Relaxed structures from a DFT study of interstitial As in TiO2 (I41/amd)

They can include metastable forms and reference structures, such as a clean host or a free molecule. Learned potentials proposed many of the starting structures, and made any amorphous part.

A periodic cell (AsO48Ti24, charge +3), relaxed in DD-RSH-CAM:
73
Lattice="0 0 9.58 -7.5551 7.5551 0 -9.4438 -1.8888 4.79" pbc="T T T"
Ti -7.552 6.578 1.042
Ti -3.751 2.832 1.16
O -5.641 2.832 1.6
O -9.39 6.623 1.639
O -7.542 2.842 3.116
O -3.768 2.764 3.144
O -11.335 6.634 3.148
O -7.552 6.559 3.337
Ti -9.447 2.804 3.499
Ti -5.665 -0.978 3.552
Ti -5.671 2.744 3.555
Ti -9.533 6.423 3.6
O -1.557 0.941 3.939
O -9.422 0.978 3.925
O -5.692 0.914 3.991
O -5.602 4.644 3.981
O -13.23 4.718 3.989
O -9.469 4.671 3.977
O -9.494 -0.942 5.272
O -5.711 -0.959 5.517
O -13.231 2.833 5.533
O -9.448 2.825 5.517
O -5.705 2.803 5.537
O -9.542 6.609 5.503
Ti -9.449 0.98 5.84
Ti -13.245 4.721 5.947
Ti -5.698 0.911 5.953
Ti -1.922 0.956 5.995
Ti -9.479 4.703 5.989
Ti -5.652 4.666 5.99
O -7.612 0.926 6.423
O -3.813 0.944 6.368
O -11.285 0.963 6.418
O -15.167 4.716 6.419
O -11.361 4.728 6.388
O -7.565 4.752 6.366
As -9.44 -0.953 7.868
O -5.67 0.915 7.938
O -1.894 0.953 7.864
O -9.46 4.709 7.907
O -5.664 4.698 7.91
O -13.235 4.782 7.934
O -9.45 0.996 8.108
Ti -3.783 0.978 8.342
Ti -11.335 4.809 8.347
Ti -7.557 4.754 8.29
Ti -7.472 1.131 8.39
Ti -11.425 1.154 8.388
Ti -15.018 4.508 8.392
O -7.882 -0.942 8.733
O -7.542 6.58 8.715
O -3.758 2.835 8.779
O -11.393 2.907 8.772
O -7.524 2.883 8.767
O -11.301 6.639 8.782
O -11.418 0.946 10.287
O -7.466 0.944 10.293
O -3.746 0.955 10.308
O -15.031 4.715 10.289
O -11.307 4.747 10.326
O -7.567 4.729 10.308
Ti -11.302 6.642 10.744
Ti -7.525 -0.96 10.785
Ti -11.35 2.881 10.778
Ti -7.521 2.855 10.779
O -9.445 -0.941 11.079
O -5.635 -0.942 11.158
O -13.222 2.834 11.18
O -9.437 2.808 11.155
O -7.554 -0.965 12.659
O -11.336 2.841 12.7
Ti -9.443 -0.937 13.049
Ti -13.223 2.832 13.146

A periodic cell (AsO48Ti24, charge +1), relaxed in DD-RSH-CAM:
73
Lattice="0 0 9.58 -7.5551 7.5551 0 -9.4438 -1.8888 4.79" pbc="T T T"
Ti -7.555 6.585 1.191
Ti -3.864 2.892 1.291
O -5.699 2.829 1.641
O -9.435 6.641 1.655
O -7.584 2.775 3.136
O -3.808 2.801 3.25
O -11.329 6.591 3.167
O -7.556 6.603 3.164
Ti -5.675 -1.044 3.585
Ti -9.442 2.8 3.614
Ti -9.429 6.591 3.57
Ti -5.761 2.739 3.651
O -9.466 0.915 4.043
O -5.67 0.872 3.984
O -13.212 4.69 4.028
O -9.413 4.72 4.026
O -5.668 4.705 4.022
O -1.843 0.982 4.082
O -9.531 -0.972 5.542
O -5.703 -0.985 5.548
O -6.178 2.683 5.491
O -13.242 2.822 5.605
O -9.446 2.802 5.571
O -9.499 6.592 5.584
Ti -5.882 0.859 5.939
Ti -5.713 4.795 5.908
Ti -1.829 0.793 5.979
Ti -9.506 0.885 5.996
Ti -13.244 4.677 5.964
Ti -9.439 4.652 5.991
O -3.844 1.141 6.298
As -3.799 3.074 6.291
O -7.662 0.752 6.444
O -15.126 4.727 6.406
O -11.334 4.72 6.4
O -7.569 4.784 6.396
O -11.36 0.949 6.482
O -1.957 0.903 7.92
O -5.69 0.969 7.902
O -5.643 4.63 7.886
O -9.435 4.71 7.929
O -9.473 0.962 8.003
O -13.224 4.709 7.952
Ti -7.515 4.707 8.347
Ti -11.326 4.773 8.313
Ti -7.585 0.928 8.413
Ti -3.823 0.932 8.445
Ti -11.349 0.983 8.353
Ti -15.102 4.723 8.361
O -7.536 -0.949 8.81
O -7.558 2.827 8.796
O -11.305 2.868 8.847
O -11.379 6.64 8.772
O -7.542 6.596 8.791
O -3.742 2.757 9.016
O -7.565 0.935 10.346
O -15.199 4.746 10.325
O -7.548 4.722 10.331
O -11.158 4.837 10.301
O -3.827 0.905 10.396
O -11.559 1.052 10.468
Ti -7.538 -0.941 10.777
Ti -7.55 2.849 10.752
Ti -11.215 3.106 10.767
Ti -11.335 6.676 10.819
O -5.681 -1.007 11.2
O -9.477 -0.911 11.19
O -9.411 2.872 11.193
O -13.116 3.274 11.16
O -7.592 -0.976 12.733
O -11.278 2.814 12.748
Ti -13.17 2.711 13.122
Ti -9.465 -0.969 13.172

A periodic cell (AsO48Ti24, net moment 1 μB), relaxed in DD-RSH-CAM:
73
Lattice="0 0 9.58 -7.5551 7.5551 0 -9.4438 -1.8888 4.79" pbc="T T T"
Ti -3.725 2.853 1.183
Ti -7.479 6.793 1.229
O -5.652 2.86 1.612
O -9.315 7.07 1.627
O -7.597 2.775 3.105
O -3.78 2.802 3.156
O -11.327 6.61 3.198
O -7.51 6.562 3.17
Ti -9.405 6.605 3.502
Ti -5.662 -0.974 3.596
Ti -9.463 2.822 3.621
Ti -5.652 2.802 3.602
O -5.671 0.934 4.014
O -1.84 0.923 4.011
O -9.479 0.956 3.982
O -13.198 4.728 4.027
O -9.377 4.697 4.037
O -5.668 4.695 4.016
O -9.271 -0.861 5.535
O -9.463 2.821 5.518
O -5.716 2.81 5.532
O -9.455 6.604 5.537
O -5.667 -0.94 5.584
O -13.208 2.853 5.568
Ti -5.742 4.699 5.949
Ti -5.646 0.927 5.983
Ti -1.899 0.882 5.978
Ti -9.403 0.979 5.989
Ti -13.169 4.743 6.048
Ti -9.497 4.763 5.955
O -11.308 0.932 6.406
O -3.785 0.946 6.396
O -7.542 0.998 6.425
O -11.308 4.738 6.43
O -7.523 4.735 6.401
O -15.063 4.765 6.429
O -9.357 4.658 7.828
O -9.422 0.941 7.943
O -1.898 0.934 7.944
O -5.66 0.93 7.951
O -13.205 4.684 7.973
O -5.683 4.784 7.99
Ti -11.305 0.905 8.362
Ti -7.532 0.935 8.37
Ti -3.763 0.944 8.383
Ti -15.038 4.711 8.383
Ti -7.529 4.751 8.369
Ti -11.181 4.713 8.502
O -7.537 -0.946 8.813
O -11.314 2.768 8.82
O -7.491 2.849 8.824
O -3.767 2.875 8.789
O -11.304 6.612 8.812
O -7.587 6.624 8.853
O -11.371 0.866 10.338
O -7.569 0.939 10.349
O -3.837 1.054 10.296
O -11.697 4.581 10.443
O -15.08 4.704 10.353
O -7.626 4.743 10.43
As -9.671 4.718 10.686
Ti -7.556 -0.991 10.785
Ti -11.586 2.668 10.762
Ti -7.423 2.739 10.756
Ti -11.408 6.74 10.81
O -9.496 2.898 11.024
O -9.452 -0.961 11.202
O -13.327 2.641 11.231
O -5.762 -0.896 11.26
O -11.338 2.824 12.689
O -7.591 -0.975 12.771
Ti -9.433 -0.928 13.142
Ti -13.255 2.848 13.213

A periodic cell (AsO48Ti24, charge +1), relaxed in HSE06:
73
Lattice="0 0 9.58 -7.5551 7.5551 0 -9.4438 -1.8888 4.79" pbc="T T T"
Ti -7.556 6.584 1.19
Ti -3.862 2.895 1.302
O -5.701 2.83 1.636
O -9.434 6.648 1.647
O -7.586 2.776 3.143
O -11.329 6.595 3.18
O -7.553 6.599 3.174
O -3.809 2.796 3.273
Ti -5.679 -1.046 3.583
Ti -9.446 2.799 3.617
Ti -9.426 6.592 3.572
Ti -5.762 2.734 3.653
O -9.468 0.914 4.03
O -5.669 0.871 3.969
O -13.214 4.688 4.02
O -9.411 4.719 4.015
O -5.659 4.7 4.011
O -1.843 0.98 4.07
O -9.542 -0.974 5.548
O -6.186 2.688 5.504
O -5.691 -0.987 5.556
O -13.246 2.823 5.615
O -9.443 2.799 5.583
O -9.506 6.591 5.596
Ti -5.884 0.86 5.938
Ti -5.706 4.789 5.904
Ti -1.832 0.795 5.978
Ti -9.509 0.881 5.994
Ti -9.436 4.648 5.99
Ti -13.242 4.68 5.966
O -3.85 1.135 6.286
As -3.808 3.082 6.296
O -7.668 0.74 6.435
O -15.126 4.732 6.399
O -11.333 4.716 6.386
O -7.568 4.79 6.381
O -11.361 0.949 6.472
O -1.955 0.907 7.928
O -5.691 0.977 7.908
O -5.64 4.62 7.894
O -9.43 4.708 7.937
O -9.469 0.963 8.013
O -13.222 4.701 7.965
Ti -7.511 4.707 8.341
Ti -11.323 4.769 8.307
Ti -7.582 0.924 8.411
Ti -3.824 0.93 8.442
Ti -11.348 0.981 8.352
Ti -15.098 4.718 8.364
O -7.536 -0.952 8.8
O -7.56 2.827 8.783
O -11.308 2.87 8.837
O -11.383 6.636 8.763
O -7.538 6.595 8.781
O -3.732 2.76 9.021
O -15.208 4.746 10.338
O -7.55 4.721 10.337
O -11.143 4.844 10.306
O -7.561 0.935 10.356
O -3.831 0.916 10.404
O -11.556 1.053 10.477
Ti -7.548 2.848 10.747
Ti -7.536 -0.941 10.777
Ti -11.214 3.109 10.766
Ti -11.334 6.686 10.824
O -5.679 -1.013 11.188
O -9.476 -0.898 11.176
O -9.411 2.86 11.185
O -13.119 3.294 11.152
O -7.592 -0.973 12.742
O -11.284 2.817 12.757
Ti -13.175 2.714 13.127
Ti -9.47 -0.97 13.168

A periodic cell (AsO48Ti24, charge +1), relaxed in r2SCAN:
73
Lattice="0 0 9.58 -7.5551 7.5551 0 -9.4438 -1.8888 4.79" pbc="T T T"
Ti -7.554 6.589 1.19
Ti -3.865 2.89 1.336
O -5.713 2.839 1.63
O -9.44 6.668 1.625
O -7.599 2.795 3.151
O -11.335 6.606 3.188
O -7.557 6.581 3.184
O -3.813 2.785 3.302
Ti -5.677 -1.051 3.575
Ti -5.762 2.739 3.639
Ti -9.453 2.802 3.614
Ti -9.438 6.596 3.564
O -9.47 0.917 4.02
O -5.689 0.873 3.952
O -1.828 0.972 4.041
O -13.214 4.675 4.012
O -9.426 4.712 4.002
O -5.645 4.694 4
O -6.205 2.697 5.518
O -9.565 -0.974 5.551
O -5.678 -0.995 5.559
O -13.294 2.831 5.638
O -9.425 2.789 5.599
O -9.501 6.575 5.595
Ti -5.883 0.853 5.93
Ti -5.707 4.77 5.906
Ti -1.827 0.791 5.956
Ti -9.509 0.879 5.996
Ti -9.434 4.644 5.986
Ti -13.237 4.686 5.985
O -3.848 1.071 6.224
As -3.826 3.008 6.282
O -7.666 0.699 6.434
O -11.33 4.711 6.374
O -15.128 4.761 6.393
O -7.566 4.798 6.378
O -11.359 0.962 6.474
O -1.946 0.906 7.917
O -5.679 1.038 7.908
O -5.632 4.581 7.917
O -9.46 0.968 8.035
O -13.22 4.706 7.983
O -9.43 4.714 7.952
Ti -7.513 4.71 8.346
Ti -11.317 4.798 8.316
Ti -7.563 0.928 8.416
Ti -11.329 0.992 8.361
Ti -3.804 0.994 8.419
Ti -15.102 4.717 8.366
O -7.523 -0.953 8.791
O -7.58 2.829 8.773
O -11.318 2.872 8.828
O -7.523 6.596 8.766
O -11.373 6.662 8.756
O -3.574 2.793 9.053
O -15.216 4.738 10.349
O -7.564 4.724 10.35
O -11.146 4.846 10.317
O -7.539 0.935 10.37
O -3.887 0.948 10.409
O -11.555 1.033 10.485
Ti -7.567 2.846 10.747
Ti -7.535 -0.947 10.777
Ti -11.24 3.095 10.764
Ti -11.335 6.704 10.803
O -5.672 -1.039 11.174
O -9.464 -0.889 11.158
O -9.426 2.828 11.175
O -13.145 3.263 11.159
O -7.588 -0.972 12.755
O -11.303 2.829 12.762
Ti -9.472 -0.965 13.161
Ti -13.178 2.732 13.167

A periodic cell (AsO48Ti24, charge +1), relaxed in DD-RSH-CAM:
73
Lattice="0 0 9.58 -7.5551 7.5551 0 -9.4438 -1.8888 4.79" pbc="T T T"
Ti -7.554 6.585 1.191
Ti -3.863 2.889 1.304
O -5.702 2.829 1.647
O -9.438 6.649 1.65
O -7.591 2.784 3.137
O -11.331 6.598 3.168
O -7.558 6.594 3.163
O -3.809 2.797 3.255
Ti -5.677 -1.045 3.579
Ti -5.761 2.738 3.647
Ti -9.445 2.804 3.613
Ti -9.432 6.592 3.568
O -9.468 0.917 4.039
O -5.681 0.871 3.978
O -13.209 4.688 4.025
O -9.421 4.718 4.024
O -5.665 4.7 4.025
O -1.841 0.979 4.077
O -9.535 -0.972 5.54
O -5.704 -0.99 5.545
O -6.183 2.68 5.493
O -13.264 2.825 5.603
O -9.445 2.8 5.572
O -9.489 6.585 5.58
Ti -5.889 0.856 5.934
Ti -5.707 4.782 5.91
Ti -1.826 0.787 5.974
Ti -9.508 0.886 5.994
Ti -13.243 4.678 5.97
Ti -9.437 4.65 5.99
O -3.84 1.116 6.276
As -3.801 3.05 6.283
O -7.667 0.748 6.445
O -15.129 4.732 6.411
O -11.333 4.716 6.399
O -7.566 4.78 6.396
O -11.359 0.953 6.487
O -1.953 0.906 7.916
O -5.687 0.989 7.899
O -5.641 4.621 7.89
O -9.436 4.713 7.931
O -9.469 0.965 8.006
O -13.225 4.708 7.952
Ti -7.515 4.709 8.346
Ti -11.323 4.781 8.316
Ti -7.58 0.929 8.413
Ti -11.34 0.987 8.357
Ti -3.817 0.954 8.439
Ti -15.104 4.72 8.366
O -7.538 -0.95 8.809
O -7.562 2.829 8.798
O -11.308 2.869 8.849
O -11.371 6.646 8.775
O -7.537 6.597 8.791
O -3.678 2.768 9.038
O -7.562 0.934 10.347
O -15.192 4.741 10.329
O -7.552 4.722 10.331
O -11.172 4.84 10.303
O -3.851 0.918 10.391
O -11.555 1.044 10.474
Ti -7.537 -0.946 10.776
Ti -7.553 2.848 10.753
Ti -11.222 3.106 10.77
Ti -11.336 6.685 10.813
O -5.678 -1.005 11.197
O -9.472 -0.916 11.187
O -9.415 2.866 11.191
O -13.118 3.262 11.162
O -7.591 -0.973 12.732
O -11.285 2.827 12.746
Ti -13.173 2.718 13.135
Ti -9.465 -0.967 13.17

A periodic cell (AsO48Ti24, charge +1), relaxed in r2SCAN:
73
Lattice="0 0 9.58 -7.5551 7.5551 0 -9.4438 -1.8888 4.79" pbc="T T T"
Ti -7.558 6.589 1.191
Ti -3.857 2.886 1.306
O -5.705 2.833 1.635
O -9.438 6.659 1.636
O -7.59 2.783 3.154
O -11.331 6.596 3.192
O -7.552 6.597 3.185
O -3.808 2.788 3.296
Ti -5.681 -1.046 3.579
Ti -5.761 2.745 3.645
Ti -9.447 2.795 3.618
Ti -9.427 6.59 3.576
O -9.473 0.914 4.022
O -5.67 0.875 3.957
O -1.838 0.971 4.046
O -13.224 4.675 4.013
O -9.412 4.71 4.005
O -5.648 4.7 3.988
O -6.192 2.707 5.53
O -9.561 -0.974 5.554
O -5.66 -0.989 5.563
O -13.252 2.826 5.628
O -9.426 2.793 5.599
O -9.518 6.586 5.601
Ti -5.872 0.856 5.937
Ti -5.706 4.783 5.898
Ti -1.838 0.807 5.97
Ti -9.505 0.882 5.999
Ti -13.236 4.688 5.974
Ti -9.432 4.654 5.988
O -3.852 1.097 6.253
As -3.813 3.053 6.293
O -7.663 0.708 6.429
O -11.331 4.712 6.379
O -15.124 4.754 6.389
O -7.568 4.804 6.374
O -11.366 0.952 6.462
O -1.951 0.911 7.928
O -5.688 1.004 7.909
O -5.638 4.609 7.906
O -9.466 0.965 8.026
O -13.217 4.7 7.981
O -9.428 4.711 7.95
Ti -7.518 4.71 8.344
Ti -11.319 4.775 8.321
Ti -7.576 0.924 8.408
Ti -11.341 0.976 8.36
Ti -3.822 0.953 8.434
Ti -15.098 4.721 8.363
O -7.525 -0.949 8.789
O -7.567 2.828 8.771
O -11.317 2.869 8.827
O -11.392 6.65 8.756
O -7.533 6.597 8.769
O -3.703 2.782 9.018
O -15.232 4.748 10.344
O -7.561 4.723 10.348
O -11.114 4.839 10.315
O -7.541 0.937 10.367
O -3.84 0.927 10.414
O -11.542 1.036 10.476
Ti -7.554 2.846 10.749
Ti -7.542 -0.943 10.776
Ti -11.225 3.088 10.766
Ti -11.335 6.677 10.822
O -13.143 3.295 11.138
O -5.675 -1.041 11.175
O -9.472 -0.874 11.164
O -9.42 2.821 11.182
O -7.586 -0.967 12.754
O -11.301 2.82 12.765
Ti -13.187 2.734 13.148
Ti -9.478 -0.966 13.162

A periodic cell (AsO48Ti24, charge +1), relaxed in DD-RSH-CAM:
73
Lattice="0 0 9.58 -7.5551 7.5551 0 -9.4438 -1.8888 4.79" pbc="T T T"
Ti -3.711 2.83 1.194
Ti -7.47 6.83 1.249
O -5.651 2.887 1.601
O -9.294 7.123 1.696
O -7.592 2.789 3.098
O -3.775 2.806 3.159
O -11.315 6.61 3.159
O -7.483 6.617 3.205
Ti -9.349 6.705 3.538
Ti -5.666 -0.953 3.613
Ti -5.645 2.815 3.614
Ti -9.48 2.851 3.624
O -9.408 4.753 3.932
O -5.655 0.944 4.021
O -9.463 0.974 3.972
O -1.836 0.974 4.047
O -13.203 4.726 4.021
O -5.65 4.718 4.016
O -9.252 -0.835 5.534
O -5.699 2.824 5.53
O -9.45 2.86 5.496
O -9.439 6.642 5.544
O -5.672 -0.927 5.568
O -13.215 2.836 5.576
Ti -5.732 4.723 5.943
Ti -9.5 4.803 5.893
Ti -5.642 0.945 5.994
Ti -1.904 0.935 6.01
Ti -9.387 1.006 5.98
Ti -13.178 4.745 6.009
O -11.304 0.947 6.406
O -3.778 0.937 6.438
O -7.529 1.033 6.434
O -11.321 4.745 6.37
O -15.069 4.757 6.43
O -7.517 4.771 6.372
O -9.37 4.691 7.745
O -9.415 0.967 7.934
O -13.194 4.714 7.945
O -5.65 0.927 7.973
O -1.882 0.947 7.967
O -5.693 4.772 7.994
Ti -7.541 4.769 8.318
Ti -11.3 0.942 8.364
Ti -3.762 0.904 8.423
Ti -7.53 0.967 8.385
Ti -15.014 4.732 8.395
Ti -11.215 4.671 8.426
O -7.526 -0.909 8.822
O -11.322 2.78 8.807
O -3.765 2.825 8.836
O -7.514 2.9 8.837
O -11.237 6.584 8.876
O -7.58 6.637 8.865
O -11.366 0.911 10.365
O -7.589 0.976 10.366
O -3.84 0.962 10.372
O -11.768 4.614 10.396
O -15.051 4.735 10.358
As -9.683 4.738 10.478
O -7.748 4.79 10.464
Ti -7.557 -0.962 10.777
Ti -11.608 2.712 10.787
Ti -7.405 2.774 10.777
Ti -11.403 6.662 10.853
O -9.55 3.055 11.086
O -9.435 -0.937 11.211
O -5.69 -0.858 11.228
O -13.338 2.655 11.255
O -7.549 -0.96 12.745
O -11.367 2.807 12.708
Ti -9.424 -0.913 13.147
Ti -13.269 2.828 13.242
